Relaxed structures: Mg3Ru2

Films of Mg3Ru2 with (001) faces were cut to different thicknesses. Each has the bulk's composition, and bare surfaces. The in-plane lattice was held at the bulk's, and all atoms relaxed.

Mg3Ru2 (P4132), relaxed in PBE (VASP):
{"group": "P4_132", "cell": {"a": 6.951}, "sites": [["Mg", "12d", 0.0443, 0.875, 0.7057], ["Ru", "8c", 0.0751, 0.0751, 0.0751]]}

The (001) surface of Mg3Ru2 (P4132), 3.5 Å film, relaxed in PBE (VASP):
10
Lattice="6.9508 0 0 0 6.9508 0 0 0 15.8594" pbc="T T F"
Mg 2.493 5.011 6.514
Mg 4.817 3.22 6.835
Ru 3.853 0.533 6.892
Mg 6.734 0.751 7.325
Ru 2.345 2.208 7.649
Ru 4.605 5.684 8.21
Mg 0.217 4.226 8.534
Ru 3.097 4.008 8.967
Mg 2.134 6.696 9.025
Mg 4.458 1.536 9.345

The (001) surface of Mg3Ru2 (P4132), 5.2 Å film, relaxed in PBE (VASP):
15
Lattice="6.9508 0 0 0 6.9508 0 0 0 17.5971" pbc="T T F"
Mg 2.663 4.993 6.396
Mg 4.792 3.124 6.883
Ru 3.858 0.489 6.997
Mg 6.665 0.79 7.395
Ru 2.316 2.262 7.648
Mg 0.258 4.268 8.149
Ru 4.678 5.669 8.454
Mg 2.019 6.67 8.799
Ru 3.02 4.011 9.143
Mg 4.421 1.48 9.448
Ru 6.426 6.373 9.949
Mg 0.948 2.024 10.202
Ru 1.249 4.83 10.6
Mg 5.564 3.896 10.714
Mg 3.696 6.026 11.201

The (001) surface of Mg3Ru2 (P4132), 7.0 Å film, relaxed in PBE (VASP):
20
Lattice="6.9508 0 0 0 6.9508 0 0 0 19.3347" pbc="T T F"
Mg 2.712 4.985 6.419
Ru 3.878 0.489 6.992
Mg 4.843 3.132 7.009
Mg 6.659 0.71 7.346
Ru 2.326 2.289 7.647
Mg 0.289 4.396 8.106
Ru 4.693 5.697 8.476
Mg 2.037 6.638 8.831
Ru 2.987 4.035 9.175
Mg 4.331 1.432 9.426
Mg 0.855 2.044 9.909
Ru 6.463 6.391 10.16
Mg 5.512 3.789 10.504
Ru 1.217 4.73 10.859
Mg 3.764 6.031 11.229
Ru 5.801 1.186 11.688
Mg 3.183 2.766 11.989
Mg 1.368 0.344 12.326
Ru 0.403 2.986 12.343
Mg 6.187 5.441 12.916
